Orthorhombic DyMn2CuAl2 from first principles

The starting structure is that of NdCoAl4 (Pmma), with Nd replaced by Dy, the Al on one of its sites replaced by Mn, and Co replaced by Cu.

Method
VASP relaxed the atoms and the lattice in PBE, with PBE PAW potentials (Al, Mn_pv, Cu, Dy_3), a 520 eV cutoff, Gaussian smearing of 0.1 eV and 4×4×3 k-points along the computed cell's own vectors. The spins are collinear and spin–orbit coupling is left out, so no moment has an orbital part. An atom's moment is the part within a sphere round it, so the atoms' moments needn't add up to the cell's. In a test, such moments on V to Ni lay typically 0.2 to 0.4 μB from measured ordered moments. In a test, a search of spin orders like the one below ended with antiparallel spins for three in four known antiferromagnets, and with parallel ones for seven in eight ferromagnets.

Computing times, on virtual CPUs of a shared Intel Xeon server
Method | k-points | Work | Runs | Total CPU time
PBE (VASP) | 4×4×3 | 1 cell of 24 atoms, relaxed | 12 | 10 h
A total includes any relaxation, mostly from another method's geometry, and further runs for band edges, spin states, other properties or references, whose cells and meshes can differ.

The 4f electrons of Dy are frozen in the core, as in Dy³⁺, so no computed moment includes theirs. By Hund's rules the free ion has 10 μB, from spin and orbit together, and a crystal's field can lower that. The PBE formation energy is against the pure elements, each relaxed by the same method, and has no fitted corrections. In a test on known compounds, such values lay typically 0.05 eV per atom from measured enthalpies, and over 0.18 in one case of ten. It doesn't show whether the crystal is stable against other compounds.

Structure
The crystal is orthorhombic (Pmma). Its 24-atom cell in fractional coordinates:
a, b, c = 6.612, 7.794, 7.982 Å; α, β, γ = 90°, 90°, 90°
Al 0 0.5 0
Al 0 0 0
Al 0.0497 0.75 0.25
Al 0.9503 0.25 0.25
Al 0 0.5 0.5
Al 0 0 0.5
Al 0.0497 0.75 0.75
Al 0.9503 0.25 0.75
Mn 0.2962 0.0484 0.25
Mn 0.7038 0.9516 0.25
Mn 0.2962 0.4516 0.25
Mn 0.7038 0.5484 0.25
Mn 0.2962 0.0484 0.75
Mn 0.7038 0.9516 0.75
Mn 0.2962 0.4516 0.75
Mn 0.7038 0.5484 0.75
Cu 0.8027 0.75 0
Cu 0.1973 0.25 0
Cu 0.8027 0.75 0.5
Cu 0.1973 0.25 0.5
Dy 0.3943 0.75 0
Dy 0.6057 0.25 0
Dy 0.3943 0.75 0.5
Dy 0.6057 0.25 0.5

Spin moments in μB, without the 4f electrons of Dy, in the same order of atoms:
PBE: 0.00 0.00 0.00 0.00 0.00 0.00 0.00 0.00 3.35 −3.35 −3.35 3.35 −3.35 3.35 3.35 −3.35 0.00 0.00 0.00 0.00 0.00 0.00 0.00 0.00

Results
Net spin moment of the 24-atom cell, without the 4f electrons of Dy: PBE gives 0.00 μB
Formation energy: PBE gives −0.078 eV/atom
Volume: PBE gives 17.14 Å³ per atom

In PBE the state given has antiparallel spins that cancel, and no gap or one of under 0.1 eV. Its spins started with sizes of 4 μB on Mn. The cell was doubled to hold this order. The crystal was first relaxed from a start with parallel spins, and two other patterns of signs were then tried at that geometry. The lower lay 11 meV per atom of Mn below the first state, so it was relaxed in its turn and is the one given. The first had parallel spins, with a net moment of 26.95 μB for this cell. An order that wasn't tried may lie lower. The relaxation kept the symmetry of the atoms and their starting spins. Any distortions of under 0.02 Å were then averaged out.